Na2LuScTe4 (P2/m)

Na2LuScTe4 was modelled from Na2YBiTe4 (P2/m) by replacing Bi by Sc, then replacing Y by Lu.

How was it computed?
The geometry is from PBEsol (VASP, 500 eV cutoff) under symmetry constraints. Values from the hybrid HSE06 (VASP), the machine-learned potential PET-OMat-S and r2SCAN (GPAW) follow a separate relaxation.

Computing times, on virtual CPUs of a shared Intel Xeon server
Method | k-points | One run
PBEsol (VASP) | 4×6×4 | not given
r2SCAN (GPAW) | 4×6×4 | 9.1 min on 8 CPUs
r2SCAN (VASP) | 4×6×4 | not given
mBEEF (VASP) | 4×6×4 | not given
B1WC (VASP) | 2×4×2 | not given
HSE06 (VASP) | 2×4×2 | not given
PET-OMat-S | n/a | under 1 s on 1 CPU
One run is the wall time to compute the 8-atom cell from scratch, at fixed geometry with those k-points, plus any analysis of its bands, orbitals and charges, which differs between methods. Semilocal runs correct the energies, forces and stresses of B1WC (VASP) and HSE06 (VASP) for a coarse k-mesh, and a single run's time leaves them out.

Spin-orbit coupling is left out of the properties listed below, though the crystal holds Te. The HSE06 k-mesh is coarse, which can put its gap about 0.1 eV off.

Where are the atoms?
data_Na2LuScTe4
_symmetry_space_group_name_H-M 'P2/m'
_symmetry_Int_Tables_number 10
_cell_length_a 7.331
_cell_length_b 4.238
_cell_length_c 7.842
_cell_angle_alpha 90
_cell_angle_beta 108.18
_cell_angle_gamma 90
loop_
_atom_site_label
_atom_site_fract_x
_atom_site_fract_y
_atom_site_fract_z
Na1 0 0 0
Na2 0.5 0.5 0
Lu1 0 0.5 0.5
Te1 0.2488 0 0.7269
Te2 0.2655 0.5 0.2774
Sc1 0.5 0 0.5

Na has 6 Te at 3.16 to 3.22 Å; Lu has 6 Te at 2.99 Å; Sc has 6 Te at 2.93 to 2.94 Å.

What does the calculation predict?
Property | PBEsol | HSE06 | PET-OMat-S | r2SCAN
Band gap (eV) | 0.71 | 1.65 | n/a | 1.20
Formation energy (eV/atom) | −1.204 | −1.435 | −1.233 | n/a
Volume per atom (Å³) | 28.94 | 29.95 | 30.32 | 29.82
Bulk modulus (GPa) | 34 | n/a | 31 | 35
Harmonic-mean hole mass (m_e) | 0.27 | n/a | n/a | n/a
Shear modulus (GPa) | 21 | n/a | 18 | 22
Debye temperature from elasticity (K) | 208 | n/a | 196 | 217

In PBEsol the gap is direct; the valence edge is mainly Te p; the conduction edge is mainly Sc d.

What is known of its stability?
At 0 K, PBEsol finds no imaginary vibration at the zone centre.